Relaxed structures: YTiGe

In YTiGe, every Ge atom was replaced by Ga or Sn. Each began in the structure of YTiGe, and the atoms and the lattice relaxed within its symmetry.

YTiGe (P4/nmm), relaxed in LDA (GPAW):
{"group": "P4/nmm", "origin": 2, "cell": {"a": 3.966, "c": 7.52}, "sites": [["Ge", "2c", 0.25, 0.25, 0.7562], ["Ti", "2a", 0.25, 0.75, 0], ["Y", "2c", 0.25, 0.25, 0.3438]]}

YTiGa (P4/nmm), relaxed in LDA (GPAW):
{"group": "P4/nmm", "origin": 2, "cell": {"a": 4.01, "c": 7.548}, "sites": [["Ga", "2c", 0.25, 0.25, 0.7579], ["Ti", "2a", 0.25, 0.75, 0], ["Y", "2c", 0.25, 0.25, 0.3431]]}

YTiGa (P4/nmm), relaxed in r2SCAN (our DFT code):
{"group": "P4/nmm", "origin": 2, "cell": {"a": 4.099, "c": 7.739}, "sites": [["Ga", "2c", 0.25, 0.25, 0.7599], ["Ti", "2a", 0.25, 0.75, 0], ["Y", "2c", 0.25, 0.25, 0.3407]]}

YTiSn (P4/nmm), relaxed in LDA (GPAW):
{"group": "P4/nmm", "origin": 2, "cell": {"a": 4.161, "c": 7.785}, "sites": [["Sn", "2c", 0.25, 0.25, 0.7495], ["Ti", "2a", 0.25, 0.75, 0], ["Y", "2c", 0.25, 0.25, 0.3396]]}

YTiSn (P4/nmm), relaxed in r2SCAN (our DFT code):
{"group": "P4/nmm", "origin": 2, "cell": {"a": 4.27, "c": 7.931}, "sites": [["Sn", "2c", 0.25, 0.25, 0.7507], ["Ti", "2a", 0.25, 0.75, 0], ["Y", "2c", 0.25, 0.25, 0.3371]]}

YTiSn (P4/nmm), held on the lattice of YTiGe, relaxed in PBEsol (our DFT code):
{"group": "P4/nmm", "origin": 2, "cell": {"a": 4.012, "c": 7.587}, "sites": [["Sn", "2c", 0.25, 0.25, 0.7459], ["Ti", "2a", 0.25, 0.75, 0], ["Y", "2c", 0.25, 0.25, 0.3458]]}

YTiSn (P4/nmm), held on the lattice of YTiGe, relaxed in LDA (GPAW):
{"group": "P4/nmm", "origin": 2, "cell": {"a": 3.966, "c": 7.522}, "sites": [["Sn", "2c", 0.25, 0.25, 0.7457], ["Ti", "2a", 0.25, 0.75, 0], ["Y", "2c", 0.25, 0.25, 0.3464]]}

YTiSn (P4/nmm), held on the lattice of YTiGe, relaxed in r2SCAN (our DFT code):
{"group": "P4/nmm", "origin": 2, "cell": {"a": 4.058, "c": 7.652}, "sites": [["Sn", "2c", 0.25, 0.25, 0.7464], ["Ti", "2a", 0.25, 0.75, 0], ["Y", "2c", 0.25, 0.25, 0.3444]]}
